Relaxed structures: Te

A uniaxial stress strained pure Te along [1-100]. Positive strain is tensile. The atoms and the rest of the lattice relaxed, so that the only stress is the imposed one.

Te (P3121), +0.75% uniaxial strain along [1-100], relaxed in PBEsol (VASP):
{"group": "C2", "cell": {"a": 7.537, "b": 4.311, "c": 5.942, "beta": 90.24}, "sites": [["Te", "2a", 0, 0.2846, 0], ["Te", "4c", 0.1416, 0.8577, 0.6667]]}

Te (P3121), +1.5% uniaxial strain along [1-100], relaxed in PBEsol (VASP):
{"group": "C2", "cell": {"a": 7.593, "b": 4.305, "c": 5.927, "beta": 90.42}, "sites": [["Te", "2a", 0, 0.2848, 0], ["Te", "4c", 0.141, 0.8576, 0.6668]]}

Te (P3121), +2.25% uniaxial strain along [1-100], relaxed in PBEsol (VASP):
{"group": "C2", "cell": {"a": 7.65, "b": 4.299, "c": 5.914, "beta": 90.62}, "sites": [["Te", "2a", 0, 0.2849, 0], ["Te", "4c", 0.1403, 0.8576, 0.6669]]}

Te (P3121), +2.25% uniaxial strain along [1-100], other dimensions held, relaxed in PBEsol (VASP):
{"group": "C2", "cell": {"a": 7.649, "b": 4.319, "c": 5.954, "beta": 90.0}, "sites": [["Te", "2a", 0, 0.7165, 0], ["Te", "4c", 0.1386, 0.1418, 0.334]]}
